Relaxed structures: W3MoSe2Te6

In W3MoSe2Te6, every Mo atom was replaced by Nb or Re. Each began in the structure of W3MoSe2Te6, and the atoms and the lattice relaxed within its symmetry.

W3MoSe2Te6 (Pm), relaxed in r2SCAN+D3(BJ) (VASP):
{"group": "Pm", "cell": {"a": 6.197, "b": 3.437, "c": 14.126, "beta": 91.02}, "sites": [["Mo", "1a", 0.0249, 0, 0.0095], ["Se", "1a", 0.2819, 0, 0.8708], ["Se", "1b", 0.3767, 0.5, 0.6035], ["Te", "1a", 0.2175, 0, 0.4052], ["Te", "1a", 0.6355, 0, 0.1066], ["Te", "1a", 0.8845, 0, 0.6605], ["Te", "1b", 0.1319, 0.5, 0.1494], ["Te", "1b", 0.7077, 0.5, 0.3674], ["Te", "1b", 0.7709, 0.5, 0.8958], ["W", "1a", 0.6092, 0, 0.5077], ["W", "1b", 0.3807, 0.5, 0.9943], ["W", "1b", 0.9787, 0.5, 0.5199]]}

W3MoSe2Te6 (Pm), relaxed in PBE+D3(BJ) (GPAW):
{"group": "Pm", "cell": {"a": 6.181, "b": 3.417, "c": 13.438, "beta": 90.36}, "sites": [["Mo", "1a", 0.0231, 0, 0.0087], ["Se", "1a", 0.2823, 0, 0.8612], ["Se", "1b", 0.3737, 0.5, 0.6096], ["Te", "1a", 0.2223, 0, 0.4007], ["Te", "1a", 0.6322, 0, 0.11], ["Te", "1a", 0.8805, 0, 0.6694], ["Te", "1b", 0.1293, 0.5, 0.1564], ["Te", "1b", 0.7132, 0.5, 0.3605], ["Te", "1b", 0.7723, 0.5, 0.8917], ["W", "1a", 0.6101, 0, 0.5088], ["W", "1b", 0.3797, 0.5, 0.9923], ["W", "1b", 0.9815, 0.5, 0.5213]]}

W3MoSe2Te6 (Pm), relaxed in optB88-vdW (CP2K):
{"group": "Pm", "cell": {"a": 6.265, "b": 3.508, "c": 14.453, "beta": 91.62}, "sites": [["Mo", "1a", 0.0304, 0, 0.0096], ["Se", "1a", 0.2827, 0, 0.8719], ["Se", "1b", 0.3777, 0.5, 0.6021], ["Te", "1a", 0.2092, 0, 0.4063], ["Te", "1a", 0.6395, 0, 0.1056], ["Te", "1a", 0.8868, 0, 0.6602], ["Te", "1b", 0.138, 0.5, 0.1492], ["Te", "1b", 0.6995, 0.5, 0.3676], ["Te", "1b", 0.7732, 0.5, 0.8961], ["W", "1a", 0.6075, 0, 0.5078], ["W", "1b", 0.382, 0.5, 0.9941], ["W", "1b", 0.9733, 0.5, 0.5202]]}

W3NbSe2Te6 (Pm), relaxed in r2SCAN+D3(BJ) (VASP):
{"group": "Pm", "cell": {"a": 6.289, "b": 3.446, "c": 13.857, "beta": 94.73}, "sites": [["Nb", "1a", 0.0566, 0, 0.0044], ["Se", "1a", 0.3024, 0, 0.8642], ["Se", "1b", 0.3584, 0.5, 0.6059], ["Te", "1a", 0.1677, 0, 0.4073], ["Te", "1a", 0.6792, 0, 0.1075], ["Te", "1a", 0.8716, 0, 0.6659], ["Te", "1b", 0.1883, 0.5, 0.153], ["Te", "1b", 0.6579, 0.5, 0.3674], ["Te", "1b", 0.78, 0.5, 0.889], ["W", "1a", 0.5767, 0, 0.5103], ["W", "1b", 0.4135, 0.5, 0.9925], ["W", "1b", 0.9476, 0.5, 0.5231]]}

W3NbSe2Te6 (Pm), relaxed in PBE+D3(BJ) (GPAW):
{"group": "Pm", "cell": {"a": 6.271, "b": 3.435, "c": 13.199, "beta": 95.19}, "sites": [["Nb", "1a", 0.062, 0, 0.0086], ["Se", "1a", 0.3027, 0, 0.8594], ["Se", "1b", 0.3538, 0.5, 0.6078], ["Te", "1a", 0.162, 0, 0.4005], ["Te", "1a", 0.6878, 0, 0.1129], ["Te", "1a", 0.8665, 0, 0.6707], ["Te", "1b", 0.1937, 0.5, 0.1639], ["Te", "1b", 0.6544, 0.5, 0.3558], ["Te", "1b", 0.783, 0.5, 0.889], ["W", "1a", 0.5717, 0, 0.5061], ["W", "1b", 0.4181, 0.5, 0.9951], ["W", "1b", 0.9444, 0.5, 0.5207]]}

W3NbSe2Te6 (Pm), relaxed in optB88-vdW (CP2K):
{"group": "Pm", "cell": {"a": 6.345, "b": 3.512, "c": 14.3, "beta": 94.33}, "sites": [["Nb", "1a", 0.0482, 0, 0.0054], ["Se", "1a", 0.2966, 0, 0.8678], ["Se", "1b", 0.3682, 0.5, 0.6036], ["Te", "1a", 0.177, 0, 0.4079], ["Te", "1a", 0.6667, 0, 0.1074], ["Te", "1a", 0.8821, 0, 0.6634], ["Te", "1b", 0.175, 0.5, 0.1518], ["Te", "1b", 0.6661, 0.5, 0.3681], ["Te", "1b", 0.775, 0.5, 0.89], ["W", "1a", 0.5874, 0, 0.5096], ["W", "1b", 0.4034, 0.5, 0.9933], ["W", "1b", 0.9543, 0.5, 0.5221]]}

W3ReSe2Te6 (Pm), unstable to distortion according to a learned potential, relaxed in PBE+D3(BJ) (GPAW):
{"group": "Pm", "cell": {"a": 6.165, "b": 3.395, "c": 13.597, "beta": 91.5}, "sites": [["Re", "1a", 0.0196, 0, 0.0075], ["Se", "1a", 0.273, 0, 0.8652], ["Se", "1b", 0.3766, 0.5, 0.6087], ["Te", "1a", 0.2177, 0, 0.4005], ["Te", "1a", 0.6426, 0, 0.1105], ["Te", "1a", 0.8865, 0, 0.6672], ["Te", "1b", 0.1369, 0.5, 0.1541], ["Te", "1b", 0.706, 0.5, 0.3608], ["Te", "1b", 0.7694, 0.5, 0.8924], ["W", "1a", 0.6088, 0, 0.508], ["W", "1b", 0.3819, 0.5, 0.9952], ["W", "1b", 0.9809, 0.5, 0.5203]]}

W3ReSe2Te6 (Pm), unstable to distortion according to a learned potential, relaxed in optB88-vdW (CP2K):
{"group": "Pm", "cell": {"a": 6.23, "b": 3.514, "c": 14.479, "beta": 93.09}, "sites": [["Re", "1a", 0.0447, 0, 0.0088], ["Se", "1a", 0.2856, 0, 0.8733], ["Se", "1b", 0.3684, 0.5, 0.6019], ["Te", "1a", 0.188, 0, 0.4057], ["Te", "1a", 0.6636, 0, 0.1059], ["Te", "1a", 0.8812, 0, 0.6596], ["Te", "1b", 0.1613, 0.5, 0.1483], ["Te", "1b", 0.6761, 0.5, 0.367], ["Te", "1b", 0.7849, 0.5, 0.8975], ["W", "1a", 0.5925, 0, 0.5071], ["W", "1b", 0.3944, 0.5, 0.9958], ["W", "1b", 0.9592, 0.5, 0.5197]]}
